Relaxed structures from a DFT study of interstitial Si in GaN (P63mc)

They can include metastable forms and reference structures, such as a clean host or a free molecule. Learned potentials proposed many of the starting structures, and made any amorphous part.

A periodic cell (Ga70N70Si), relaxed in r2SCAN:
141
Lattice="9.5516 5.5146 -5.1844 3.1839 11.0292 5.1844 11.1435 -2.7573 5.1844" pbc="T T T"
Si 9.83 7.199 -3.43
N 11.234 4.464 -3.248
N 7.964 4.634 -3.235
Ga 6.359 3.653 -2.597
Ga 9.573 3.7 -2.585
Ga 11.539 6.229 -2.477
Ga 7.59 6.344 -2.38
N 8.893 7.728 -2.195
N 1.646 0.9 -0.745
N 12.737 3.671 -0.654
N 15.904 3.672 -0.661
N 6.34 3.637 -0.645
N 9.543 3.681 -0.641
N 11.206 6.405 -0.583
N 14.353 6.433 -0.634
N 12.742 9.198 -0.63
N 11.175 11.992 -0.647
N 7.791 6.304 -0.467
N 9.589 9.399 -0.463
Ga 9.489 7.389 -0.227
Ga 3.205 1.824 -0.015
Ga 6.371 1.815 0.001
Ga 9.553 1.839 -0.032
Ga 12.753 1.842 -0.026
Ga 4.765 4.588 0.003
Ga 11.14 4.576 0.024
Ga 14.319 4.594 -0.01
Ga 17.494 4.588 -0.028
Ga 12.762 7.365 0.031
Ga 15.94 7.351 0.012
Ga 14.334 10.113 0.006
Ga 12.753 12.906 0.002
Ga 7.925 4.509 0.07
Ga 6.294 7.357 0.065
Ga 7.923 10.165 0.058
Ga 11.212 10.183 0.071
N 9.54 7.36 1.845
N 4.81 -0.938 1.937
N 3.38 1.834 1.938
N 6.441 1.842 1.948
N 15.918 1.834 1.948
N 9.557 1.851 1.909
N 12.764 1.855 1.917
N 14.272 4.603 1.938
N 17.373 4.596 1.918
N 19.044 7.459 1.925
N 17.487 10.136 1.926
N 15.945 12.821 1.93
N 9.559 12.865 1.934
N 1.571 4.571 1.956
N 4.771 4.597 1.958
N 7.952 4.571 1.999
N 11.126 4.586 1.961
N 6.341 7.365 1.995
N 12.742 7.364 1.969
N 15.926 7.351 1.959
N 7.937 10.125 1.987
N 11.173 10.129 2.001
N 14.329 10.113 1.955
N 12.74 12.89 1.953
Ga 11.157 0.963 2.487
Ga 7.972 6.444 2.539
Ga 11.113 6.449 2.534
Ga 9.553 9.175 2.535
Ga 4.905 0.894 2.6
Ga 8.005 0.911 2.579
Ga 14.325 0.916 2.588
Ga 3.191 3.654 2.606
Ga 6.361 3.668 2.61
Ga 9.545 3.67 2.6
Ga 12.708 3.68 2.596
Ga 15.821 3.672 2.588
Ga 4.769 6.429 2.61
Ga 14.329 6.435 2.582
Ga 17.531 6.422 2.595
Ga 6.357 9.197 2.608
Ga 12.75 9.194 2.605
Ga 15.921 9.192 2.581
Ga 19.066 9.268 2.575
Ga 17.53 11.948 2.574
Ga 7.967 11.955 2.595
Ga 11.154 11.966 2.593
Ga 14.333 11.953 2.578
Ga 15.992 14.625 2.583
Ga 20.599 6.792 2.81
N 9.469 -1.866 4.4
N 11.131 1.002 4.413
N 7.976 0.915 4.536
N 14.314 0.912 4.545
N 9.545 3.688 4.541
N 12.719 3.671 4.548
N 15.873 3.668 4.542
N 7.967 6.438 4.507
N 11.138 6.432 4.501
N 14.33 6.423 4.528
N 17.524 6.425 4.549
N 3.193 9.224 4.538
N 6.378 9.185 4.547
N 9.558 9.178 4.503
N 15.93 9.19 4.535
N 19.096 9.225 4.528
N 7.975 11.933 4.536
N 11.149 11.953 4.531
N 14.338 11.95 4.532
N 17.523 11.96 4.521
N 20.704 11.956 4.536
N 6.364 3.672 4.556
N 4.774 6.437 4.557
N 12.745 9.187 4.55
Ga 11.089 -0.892 4.773
Ga 12.732 7.335 5.139
Ga 11.135 10.111 5.136
Ga 12.714 1.828 5.167
Ga 9.555 1.856 5.168
Ga 7.955 4.612 5.159
Ga 11.133 4.607 5.167
Ga 14.302 4.595 5.182
Ga 6.383 7.345 5.164
Ga 9.555 7.349 5.151
Ga 15.919 7.343 5.155
Ga 4.8 10.12 5.171
Ga 7.977 10.095 5.163
Ga 14.336 10.109 5.159
Ga 17.515 10.133 5.162
Ga 20.703 10.118 5.167
Ga 19.108 12.871 5.174
Ga 22.288 12.897 5.16
N 11.149 4.6 7.127
N 14.332 4.598 7.133
N 9.57 7.344 7.11
N 12.741 7.326 7.086
N 15.918 7.337 7.101
N 11.133 10.119 7.083
N 14.337 10.111 7.119
N 17.535 10.125 7.105
Ga 12.703 9.168 7.656
Ga 15.961 9.172 7.695
Ga 12.753 3.697 7.772
Ga 11.157 6.437 7.764
Ga 14.33 6.441 7.763
Ga 9.575 9.174 7.756

A periodic cell (Ga36N36Si, charge +4), relaxed in HSE06:
73
Lattice="9.5516 0 0 4.7758 8.2719 0 0 0 10.3689" pbc="T T T"
Ga 7.88 4.604 0.015
Ga 6.342 7.266 0.015
N 3.2 1.839 1.934
N 6.309 1.839 1.873
N 4.773 4.582 1.92
N 11.162 4.595 1.934
N 9.524 7.327 1.901
N 12.717 7.285 1.873
N 7.92 4.591 1.965
N 6.352 7.305 1.966
N 9.517 1.809 2.267
Ga 1.691 0.847 2.42
Ga 7.773 0.8 2.406
Ga 9.549 3.783 2.418
Ga 4.775 0.879 2.522
Ga 3.204 3.678 2.54
Ga 11.117 6.438 2.522
Ga 6.337 3.656 2.573
Ga 4.752 6.4 2.573
Ga 7.95 6.418 2.598
Si 9.454 1.772 4.078
N 7.998 0.932 4.414
N 4.827 0.879 4.483
N 3.199 3.677 4.498
N 6.377 3.657 4.522
N 4.771 6.436 4.522
N 7.942 6.414 4.548
N 11.141 6.485 4.482
N 1.44 1.037 4.568
N 9.586 3.47 4.573
Ga 3.339 1.843 5.053
Ga 11.232 4.714 5.054
Ga 6.399 1.842 5.155
Ga 4.801 4.601 5.16
Ga 7.94 4.558 5.195
Ga 6.333 7.341 5.193
Ga 9.528 7.331 5.161
Ga 12.762 7.364 5.154
Ga 10.683 2.481 6.126
N 2.999 1.839 7.024
N 11.061 4.423 7.027
N 6.326 1.805 7.09
N 4.737 4.564 7.099
N 7.917 4.564 7.134
N 6.328 7.317 7.132
N 9.502 7.315 7.096
N 12.694 7.319 7.09
N 9.557 1.831 7.436
Ga 4.743 0.872 7.717
Ga 7.904 0.877 7.748
Ga 11.095 6.413 7.717
Ga 6.316 3.648 7.753
Ga 3.188 3.67 7.778
Ga 4.734 6.39 7.752
Ga 7.917 6.4 7.758
Ga 1.567 0.748 7.968
Ga 9.4 3.726 7.969
N 4.731 0.896 9.652
N 7.919 0.886 9.731
N 3.16 3.654 9.7
N 6.342 3.661 9.694
N 4.757 6.405 9.694
N 7.929 6.407 9.704
N 11.109 6.393 9.652
N 1.58 0.873 9.874
N 9.514 3.675 9.874
Ga 9.503 1.801 10.242
Ga 3.2 1.834 10.348
Ga 6.312 1.831 10.291
Ga 4.76 4.577 10.339
Ga 11.156 4.598 10.348
Ga 9.519 7.325 10.31
Ga 12.709 7.293 10.291

A periodic cell (Ga36N36Si, charge +3, net moment 1 μB), relaxed in HSE06:
73
Lattice="9.5516 0 0 4.7758 8.2719 0 0 0 10.3689" pbc="T T T"
Ga 4.751 4.615 0.021
Si 1.492 0.983 1.475
N 9.579 1.821 1.84
N 3.024 1.81 1.859
N 6.372 1.867 1.926
N 7.935 4.572 1.923
N 11.116 4.602 1.942
N 9.571 7.339 1.898
N 12.716 7.371 1.942
N 6.311 7.516 1.867
N 4.737 4.618 1.97
Ga 4.843 0.904 2.505
Ga 8.01 6.375 2.507
Ga 7.963 0.915 2.578
Ga 3.128 3.687 2.593
Ga 6.327 3.696 2.59
Ga 9.555 3.674 2.577
Ga 11.143 6.434 2.578
Ga 4.738 6.478 2.595
Ga 2.668 0.29 3.573
N 4.679 0.961 4.522
N 7.936 0.95 4.517
N 3.142 3.701 4.542
N 6.328 3.704 4.524
N 9.518 3.69 4.518
N 4.739 6.464 4.544
N 7.878 6.501 4.527
N 11.102 6.463 4.52
N 1.59 0.921 4.919
Ga 6.343 1.876 5.155
Ga 9.497 1.875 5.197
Ga 4.741 4.62 5.163
Ga 7.917 4.602 5.157
Ga 11.099 4.633 5.166
Ga 9.541 7.364 5.195
Ga 12.686 7.381 5.166
Ga 3.188 1.995 5.397
Ga 6.237 7.274 5.404
N 6.325 1.864 7.098
N 4.739 4.615 7.111
N 7.914 4.616 7.099
N 11.106 4.622 7.109
N 9.515 7.372 7.124
N 12.694 7.37 7.108
N 9.5 1.868 7.182
N 3.163 1.885 7.305
N 6.318 7.346 7.311
Ga 7.893 0.926 7.73
Ga 1.537 0.952 7.707
Ga 6.325 3.698 7.749
Ga 9.512 3.731 7.73
Ga 4.787 0.92 7.768
Ga 3.145 3.769 7.791
Ga 4.677 6.419 7.793
Ga 7.964 6.42 7.77
Ga 11.112 6.452 7.753
N 4.781 0.921 9.713
N 7.886 0.919 9.679
N 6.328 3.702 9.71
N 3.157 3.751 9.725
N 9.519 3.751 9.68
N 4.706 6.43 9.728
N 7.964 6.435 9.716
N 11.128 6.45 9.7
N 1.542 0.955 10.01
Ga 3.275 1.937 10.199
Ga 9.355 1.959 10.2
Ga 6.335 7.234 10.202
Ga 6.343 1.872 10.339
Ga 7.92 4.606 10.338
Ga 9.554 7.356 10.329
Ga 11.109 4.636 10.364
Ga 12.69 7.371 10.364

A periodic cell (Ga36N36Si, charge +2), relaxed in HSE06:
73
Lattice="9.5516 0 0 4.7758 8.2719 0 0 0 10.3689" pbc="T T T"
Ga 4.753 4.613 0.003
Si 1.643 0.89 1.666
N 3.178 1.901 1.722
N 6.308 7.327 1.722
N 9.65 1.778 1.895
N 6.388 1.853 1.935
N 7.956 4.569 1.933
N 11.114 4.617 1.939
N 9.511 7.374 1.929
N 12.702 7.365 1.941
N 4.753 4.608 1.951
Ga 4.771 0.963 2.477
Ga 3.146 3.685 2.537
Ga 7.918 6.415 2.477
Ga 4.749 6.462 2.539
Ga 7.99 0.917 2.562
Ga 9.567 3.65 2.562
Ga 6.344 3.688 2.564
Ga 11.106 6.454 2.566
Ga 2.427 0.432 3.76
N 4.64 0.971 4.498
N 7.932 0.95 4.512
N 3.129 3.715 4.513
N 6.325 3.705 4.511
N 9.514 3.694 4.515
N 4.724 6.468 4.515
N 7.852 6.531 4.504
N 11.082 6.475 4.515
Ga 6.336 1.87 5.136
Ga 4.731 4.625 5.129
Ga 7.919 4.612 5.137
Ga 9.447 1.904 5.242
Ga 11.088 4.643 5.157
Ga 9.512 7.381 5.168
Ga 12.674 7.385 5.156
N 1.573 0.933 5.319
Ga 3.271 2.064 5.433
Ga 6.223 7.165 5.44
N 6.33 1.861 7.081
N 4.739 4.616 7.076
N 7.919 4.616 7.082
N 11.095 4.628 7.103
N 9.505 7.379 7.101
N 12.683 7.378 7.101
N 9.451 1.895 7.218
N 3.212 1.919 7.323
N 6.313 7.287 7.33
Ga 1.55 0.943 7.4
Ga 6.325 3.699 7.738
Ga 4.804 0.917 7.779
Ga 7.89 0.929 7.768
Ga 9.508 3.732 7.767
Ga 3.144 3.795 7.792
Ga 4.653 6.407 7.793
Ga 7.976 6.408 7.782
Ga 11.098 6.461 7.753
N 4.811 0.919 9.698
N 7.921 0.926 9.708
N 6.337 3.699 9.697
N 9.532 3.715 9.709
N 3.154 3.778 9.696
N 4.679 6.417 9.697
N 7.982 6.41 9.701
N 11.109 6.461 9.702
N 1.599 0.921 10.137
Ga 3.264 1.939 10.15
Ga 6.326 7.24 10.149
Ga 6.363 1.869 10.348
Ga 9.47 1.892 10.251
Ga 7.935 4.59 10.348
Ga 9.533 7.369 10.344
Ga 11.11 4.638 10.359
Ga 12.687 7.369 10.36

A periodic cell (Ga36N36Si, charge +1, net moment 1 μB), relaxed in HSE06:
73
Lattice="9.5516 0 0 4.7758 8.2719 0 0 0 10.3689" pbc="T T T"
Ga 9.549 1.076 1.065
N 3.161 1.82 1.92
N 6.371 1.824 1.919
N 4.768 4.598 1.919
N 7.977 4.555 1.913
N 11.113 4.556 1.911
N 9.546 7.335 1.924
N 6.41 7.34 1.972
N 12.689 7.353 1.96
Ga 4.768 0.901 2.534
Ga 3.177 3.674 2.544
Ga 6.359 3.676 2.546
Ga 4.77 6.438 2.556
Ga 7.984 6.389 2.565
Ga 11.112 6.394 2.558
Ga 9.544 3.725 2.654
Ga 1.78 0.826 2.813
Ga 7.758 0.836 2.81
N 9.547 1.805 2.771
N 4.773 0.908 4.484
N 3.186 3.683 4.491
N 6.359 3.683 4.494
N 4.772 6.434 4.503
N 7.972 6.426 4.512
N 11.128 6.428 4.505
N 9.549 3.746 4.646
N 1.674 0.876 4.727
N 7.872 0.878 4.722
Ga 9.549 1.834 4.817
Ga 4.772 4.6 5.147
Ga 3.256 1.877 5.181
Ga 6.289 1.878 5.181
Ga 7.921 4.617 5.169
Ga 11.176 4.618 5.166
Ga 6.377 7.275 5.183
Ga 12.721 7.276 5.182
Ga 9.55 7.351 5.164
N 3.239 1.878 7.092
N 6.293 1.879 7.092
N 4.768 4.6 7.098
N 7.903 4.631 7.099
N 11.184 4.628 7.096
N 6.36 7.302 7.101
N 12.727 7.3 7.099
N 9.543 7.358 7.123
N 9.538 1.857 7.508
Ga 1.686 0.879 7.554
Ga 7.844 0.876 7.553
Ga 9.543 3.81 7.585
Ga 4.767 0.919 7.781
Ga 3.192 3.691 7.761
Ga 6.344 3.691 7.762
Ga 4.768 6.421 7.756
Ga 7.95 6.444 7.78
Ga 11.135 6.441 7.777
Si 9.542 1.899 9.416
N 1.624 0.972 9.481
N 7.914 0.956 9.481
N 9.551 3.69 9.547
N 4.771 0.924 9.729
N 3.182 3.685 9.71
N 6.365 3.684 9.71
N 4.771 6.426 9.694
N 7.942 6.442 9.726
N 11.147 6.439 9.725
Ga 3.158 1.847 10.313
Ga 6.386 1.845 10.313
Ga 4.773 4.603 10.341
Ga 7.967 4.579 10.325
Ga 11.13 4.579 10.324
Ga 6.33 7.402 10.331
Ga 9.546 7.351 10.347
Ga 12.757 7.395 10.32

A periodic cell (Ga36N36Si), relaxed in HSE06:
73
Lattice="9.5516 0 0 4.7758 8.2719 0 0 0 10.3689" pbc="T T T"
Ga 4.785 4.595 0.022
Si 9.826 1.701 1.718
N 3.315 1.826 1.918
N 6.326 1.825 1.906
N 11.14 4.543 1.942
N 7.952 4.642 1.902
N 6.433 7.246 1.924
N 12.773 7.378 1.943
N 4.787 4.587 1.966
N 9.592 7.326 1.952
Ga 4.812 0.896 2.582
Ga 3.213 3.643 2.591
Ga 6.414 3.651 2.575
Ga 4.813 6.423 2.594
Ga 7.992 6.416 2.583
Ga 11.189 6.405 2.568
Ga 1.942 0.72 2.709
Ga 7.651 0.809 2.813
Ga 9.49 4.002 2.814
N 8.93 2.196 2.996
N 4.764 0.91 4.531
N 3.208 3.674 4.538
N 6.391 3.666 4.532
N 4.791 6.421 4.542
N 11.163 6.427 4.513
N 7.962 6.455 4.532
N 1.644 0.895 4.599
N 7.821 0.794 4.727
N 9.592 3.868 4.727
Ga 9.5 1.873 4.951
Ga 3.203 1.849 5.202
Ga 6.312 1.849 5.228
Ga 4.803 4.583 5.177
Ga 7.924 4.646 5.229
Ga 11.225 4.641 5.236
Ga 6.369 7.338 5.202
Ga 9.572 7.344 5.173
Ga 12.739 7.266 5.238
N 9.538 1.843 7.043
N 3.204 1.849 7.131
N 6.322 1.859 7.147
N 4.783 4.589 7.135
N 7.916 4.621 7.146
N 6.366 7.327 7.13
N 9.567 7.34 7.127
N 11.199 4.614 7.158
N 12.744 7.292 7.161
Ga 7.93 0.898 7.622
Ga 9.554 3.711 7.616
Ga 1.594 0.916 7.656
Ga 4.767 0.903 7.778
Ga 3.206 3.672 7.793
Ga 6.36 3.679 7.796
Ga 4.788 6.414 7.794
Ga 7.966 6.447 7.78
Ga 11.148 6.429 7.813
N 1.625 0.905 9.6
N 7.89 0.887 9.566
N 9.55 3.77 9.558
N 4.776 0.903 9.716
N 3.196 3.672 9.744
N 6.374 3.678 9.744
N 4.789 6.433 9.744
N 7.974 6.451 9.717
N 11.16 6.43 9.759
Ga 9.493 1.884 9.898
Ga 3.186 1.821 10.334
Ga 6.37 1.823 10.327
Ga 7.978 4.609 10.326
Ga 11.134 4.576 10.333
Ga 6.384 7.369 10.338
Ga 12.752 7.381 10.335
Ga 9.564 7.35 10.364

A periodic cell (Ga36N36Si, charge +3, net moment 1 μB), relaxed in HSE06:
73
Lattice="9.5516 0 0 4.7758 8.2719 0 0 0 10.3689" pbc="T T T"
Ga 7.884 4.609 -0.001
N 3.184 1.834 1.928
N 6.29 1.84 1.884
N 4.767 4.58 1.908
N 7.903 4.596 1.938
N 11.149 4.583 1.931
N 6.349 7.287 1.937
N 9.522 7.326 1.924
N 12.707 7.269 1.883
N 9.492 1.793 2.236
Ga 1.677 0.828 2.421
Ga 7.755 0.791 2.385
Ga 9.525 3.779 2.421
Ga 3.195 3.673 2.541
Ga 11.109 6.414 2.55
Ga 4.749 0.886 2.551
Ga 6.33 3.659 2.57
Ga 4.75 6.394 2.569
Ga 7.943 6.413 2.594
Si 9.416 1.748 4.026
N 7.963 0.913 4.406
N 4.78 0.891 4.506
N 1.402 0.953 4.465
N 9.497 3.477 4.474
N 3.227 3.694 4.479
N 6.363 3.655 4.516
N 4.761 6.427 4.515
N 7.937 6.412 4.542
N 11.128 6.444 4.505
Ga 3.279 1.874 5.127
Ga 11.234 4.656 5.123
Ga 6.374 1.838 5.154
Ga 4.8 4.601 5.159
Ga 7.932 4.553 5.173
Ga 6.324 7.337 5.172
Ga 9.526 7.332 5.172
Ga 12.746 7.348 5.154
Ga 10.582 2.436 6.068
N 3.137 1.793 7.122
N 6.36 1.811 7.092
N 4.747 4.569 7.101
N 7.937 4.571 7.12
N 11.088 4.56 7.12
N 6.343 7.332 7.118
N 9.525 7.328 7.105
N 12.717 7.344 7.092
N 9.569 1.84 7.483
Ga 4.776 0.88 7.744
Ga 6.334 3.652 7.742
Ga 4.747 6.402 7.742
Ga 7.938 6.413 7.744
Ga 11.118 6.438 7.743
Ga 7.919 0.886 7.758
Ga 3.18 3.664 7.773
Ga 1.634 0.777 7.949
Ga 9.455 3.772 7.953
N 4.755 0.892 9.685
N 7.923 0.889 9.746
N 3.166 3.658 9.706
N 6.347 3.662 9.684
N 4.761 6.409 9.684
N 7.942 6.415 9.692
N 11.117 6.415 9.685
N 1.596 0.874 9.863
N 9.522 3.689 9.866
Ga 9.519 1.81 10.195
Ga 6.318 1.837 10.305
Ga 4.763 4.579 10.33
Ga 9.529 7.331 10.333
Ga 12.718 7.296 10.305
Ga 3.212 1.837 10.35
Ga 11.165 4.608 10.352
Ga 6.349 7.268 10.367

A periodic cell (Ga36N36Si, charge +4), relaxed in DD-RSH-CAM:
73
Lattice="9.5516 0 0 4.7758 8.2719 0 0 0 10.3689" pbc="T T T"
Ga 7.879 4.603 0.018
Ga 6.342 7.263 0.017
N 3.195 1.838 1.939
N 6.312 1.837 1.875
N 4.77 4.581 1.92
N 11.157 4.59 1.94
N 9.523 7.326 1.9
N 12.716 7.289 1.875
N 7.921 4.588 1.968
N 6.351 7.305 1.968
Ga 7.795 0.814 2.406
Ga 1.666 0.858 2.395
N 9.517 1.806 2.357
Ga 9.546 3.756 2.405
Ga 4.773 0.878 2.524
Ga 3.2 3.676 2.546
Ga 11.115 6.437 2.523
Ga 6.335 3.655 2.57
Ga 4.749 6.4 2.57
Ga 7.952 6.419 2.596
Si 9.447 1.765 4.114
N 7.987 0.926 4.439
N 4.819 0.877 4.483
N 3.197 3.675 4.502
N 6.373 3.658 4.518
N 4.77 6.434 4.518
N 7.942 6.414 4.546
N 11.136 6.481 4.482
N 1.43 1.041 4.622
N 9.583 3.459 4.62
Ga 3.327 1.839 5.057
Ga 6.39 1.842 5.146
Ga 11.227 4.709 5.058
Ga 12.757 7.357 5.146
Ga 4.798 4.599 5.158
Ga 7.937 4.557 5.19
Ga 6.331 7.339 5.19
Ga 9.528 7.331 5.158
Ga 10.663 2.474 6.148
N 3.011 1.841 7.029
N 11.068 4.431 7.029
N 6.324 1.81 7.084
N 4.737 4.563 7.101
N 7.908 4.573 7.128
N 6.331 7.304 7.128
N 9.505 7.316 7.097
N 12.699 7.314 7.084
N 9.566 1.837 7.516
Ga 4.755 0.873 7.723
Ga 7.892 0.87 7.724
Ga 11.101 6.424 7.723
Ga 6.317 3.65 7.754
Ga 3.19 3.67 7.78
Ga 4.736 6.388 7.753
Ga 7.919 6.4 7.761
Ga 1.619 0.731 7.948
Ga 9.41 3.78 7.949
N 4.734 0.898 9.658
N 7.902 0.877 9.708
N 3.159 3.654 9.704
N 6.343 3.66 9.695
N 4.756 6.407 9.695
N 7.93 6.407 9.707
N 11.112 6.394 9.658
N 1.602 0.862 9.86
N 9.516 3.7 9.859
Ga 9.513 1.807 9.994
Ga 6.314 1.832 10.297
Ga 4.76 4.577 10.338
Ga 9.52 7.326 10.312
Ga 12.711 7.296 10.296
Ga 3.204 1.838 10.355
Ga 11.16 4.6 10.356

A periodic cell (Ga36N36Si, charge +3, net moment 1 μB), relaxed in DD-RSH-CAM:
73
Lattice="9.5516 0 0 4.7758 8.2719 0 0 0 10.3689" pbc="T T T"
Ga 4.751 4.615 0.016
Si 1.437 1.022 1.461
N 9.533 1.848 1.837
N 2.971 1.803 1.908
N 6.346 1.863 1.934
N 7.926 4.588 1.93
N 11.111 4.602 1.94
N 9.585 7.331 1.901
N 12.715 7.376 1.94
N 6.293 7.574 1.925
N 4.738 4.618 1.967
Ga 8.046 6.374 2.547
Ga 4.846 0.876 2.555
Ga 7.945 0.921 2.574
Ga 3.123 3.695 2.594
Ga 6.325 3.696 2.596
Ga 9.545 3.684 2.574
Ga 11.156 6.428 2.582
Ga 4.73 6.48 2.596
Ga 2.582 0.312 3.486
N 7.944 0.944 4.515
N 4.728 0.96 4.543
N 3.152 3.701 4.539
N 6.337 3.7 4.533
N 9.526 3.689 4.516
N 4.742 6.453 4.541
N 7.9 6.472 4.541
N 11.109 6.459 4.527
N 1.603 0.909 4.94
Ga 6.363 1.875 5.17
Ga 9.496 1.875 5.17
Ga 4.746 4.614 5.166
Ga 7.927 4.588 5.17
Ga 11.108 4.627 5.166
Ga 9.541 7.367 5.197
Ga 12.695 7.376 5.167
Ga 3.24 1.98 5.351
Ga 6.267 7.229 5.369
N 6.33 1.863 7.114
N 4.741 4.614 7.118
N 7.917 4.616 7.114
N 11.112 4.618 7.111
N 9.517 7.37 7.134
N 12.701 7.368 7.111
N 9.49 1.875 7.162
N 3.182 1.887 7.268
N 6.325 7.327 7.28
Ga 1.549 0.945 7.487
Ga 7.895 0.922 7.733
Ga 9.518 3.733 7.731
Ga 11.118 6.449 7.75
Ga 4.788 0.92 7.777
Ga 6.328 3.697 7.757
Ga 3.15 3.758 7.79
Ga 4.687 6.42 7.796
Ga 7.966 6.422 7.783
N 4.767 0.922 9.725
N 7.876 0.92 9.68
N 3.156 3.741 9.73
N 6.33 3.702 9.719
N 9.513 3.761 9.679
N 4.717 6.437 9.736
N 7.957 6.447 9.733
N 11.13 6.449 9.698
N 1.525 0.967 10.075
Ga 3.252 1.924 10.213
Ga 9.348 1.963 10.177
Ga 6.336 7.265 10.217
Ga 6.331 1.872 10.345
Ga 7.914 4.614 10.343
Ga 9.559 7.355 10.333
Ga 11.109 4.635 10.359
Ga 12.691 7.372 10.36

A periodic cell (Ga36N36Si, charge +2), relaxed in DD-RSH-CAM:
73
Lattice="9.5516 0 0 4.7758 8.2719 0 0 0 10.3689" pbc="T T T"
Ga 4.752 4.614 0
Si 1.644 0.891 1.669
N 3.178 1.902 1.725
N 6.306 7.327 1.726
N 9.649 1.777 1.897
N 6.39 1.852 1.934
N 7.957 4.567 1.933
N 11.116 4.617 1.94
N 9.513 7.373 1.929
N 12.702 7.363 1.942
N 4.755 4.607 1.951
Ga 4.771 0.964 2.47
Ga 3.148 3.684 2.536
Ga 7.917 6.416 2.47
Ga 4.75 6.462 2.537
Ga 7.992 0.914 2.563
Ga 9.57 3.649 2.562
Ga 6.346 3.687 2.564
Ga 11.106 6.454 2.567
Ga 2.447 0.42 3.772
N 7.929 0.95 4.513
N 4.633 0.967 4.496
N 3.13 3.719 4.514
N 6.325 3.706 4.512
N 9.514 3.696 4.516
N 4.721 6.467 4.516
N 7.852 6.539 4.502
N 11.084 6.474 4.518
Ga 6.335 1.872 5.135
Ga 4.73 4.625 5.127
Ga 7.919 4.611 5.136
Ga 9.445 1.904 5.237
Ga 11.088 4.641 5.157
Ga 9.515 7.379 5.17
Ga 12.674 7.385 5.156
N 1.575 0.932 5.32
Ga 3.274 2.068 5.43
Ga 6.221 7.16 5.436
N 6.327 1.86 7.082
N 4.737 4.617 7.077
N 7.918 4.617 7.083
N 11.093 4.629 7.104
N 9.503 7.38 7.104
N 12.681 7.379 7.102
N 9.448 1.897 7.213
N 3.211 1.921 7.322
N 6.311 7.285 7.328
Ga 1.55 0.944 7.361
Ga 6.324 3.7 7.734
Ga 4.801 0.919 7.781
Ga 7.89 0.931 7.767
Ga 9.506 3.731 7.767
Ga 3.143 3.795 7.794
Ga 4.653 6.409 7.795
Ga 7.974 6.409 7.784
Ga 11.097 6.462 7.752
N 4.809 0.92 9.699
N 7.923 0.926 9.709
N 6.337 3.699 9.697
N 9.532 3.714 9.71
N 3.154 3.778 9.697
N 4.681 6.419 9.697
N 7.98 6.412 9.702
N 11.109 6.461 9.704
N 1.601 0.921 10.165
Ga 3.26 1.938 10.156
Ga 6.325 7.246 10.156
Ga 6.363 1.867 10.344
Ga 9.474 1.889 10.257
Ga 7.936 4.591 10.344
Ga 9.533 7.369 10.342
Ga 11.11 4.638 10.358
Ga 12.688 7.368 10.358

A periodic cell (Ga36N36Si, charge +1, net moment 1 μB), relaxed in DD-RSH-CAM:
73
Lattice="9.5516 0 0 4.7758 8.2719 0 0 0 10.3689" pbc="T T T"
Ga 9.549 1.077 1.067
N 3.161 1.82 1.921
N 6.371 1.824 1.92
N 4.767 4.598 1.919
N 7.978 4.555 1.914
N 11.112 4.557 1.912
N 9.545 7.335 1.925
N 6.407 7.346 1.972
N 12.692 7.359 1.959
Ga 4.768 0.902 2.534
Ga 3.176 3.674 2.543
Ga 6.36 3.677 2.545
Ga 4.77 6.438 2.556
Ga 7.982 6.391 2.564
Ga 11.114 6.396 2.557
Ga 9.544 3.72 2.653
Ga 1.783 0.828 2.822
Ga 7.755 0.838 2.819
N 9.547 1.798 2.772
N 4.773 0.909 4.486
N 3.186 3.683 4.491
N 6.359 3.683 4.494
N 4.773 6.434 4.504
N 7.972 6.427 4.512
N 11.129 6.428 4.505
N 9.549 3.746 4.646
N 1.674 0.877 4.734
N 7.872 0.878 4.73
Ga 9.548 1.833 4.814
Ga 4.771 4.6 5.146
Ga 3.256 1.877 5.184
Ga 6.288 1.878 5.184
Ga 7.922 4.617 5.167
Ga 11.175 4.618 5.165
Ga 6.377 7.275 5.185
Ga 12.72 7.276 5.183
Ga 9.55 7.351 5.163
N 3.239 1.877 7.094
N 6.293 1.878 7.094
N 4.768 4.598 7.098
N 7.902 4.631 7.098
N 11.184 4.628 7.094
N 6.36 7.303 7.103
N 12.726 7.3 7.1
N 9.543 7.358 7.124
N 9.538 1.857 7.504
Ga 1.684 0.879 7.556
Ga 7.846 0.876 7.555
Ga 9.543 3.81 7.581
Ga 4.767 0.919 7.782
Ga 3.191 3.691 7.76
Ga 6.344 3.691 7.76
Ga 4.768 6.42 7.754
Ga 7.95 6.443 7.779
Ga 11.136 6.441 7.775
Si 9.542 1.905 9.404
N 1.617 0.974 9.483
N 7.921 0.957 9.484
N 9.552 3.691 9.541
N 4.772 0.925 9.73
N 3.182 3.684 9.71
N 6.365 3.683 9.71
N 4.771 6.423 9.692
N 7.943 6.441 9.726
N 11.146 6.438 9.724
Ga 3.157 1.847 10.311
Ga 6.387 1.845 10.312
Ga 4.773 4.601 10.34
Ga 7.967 4.577 10.324
Ga 11.13 4.577 10.322
Ga 6.329 7.398 10.327
Ga 9.546 7.351 10.347
Ga 12.758 7.391 10.317
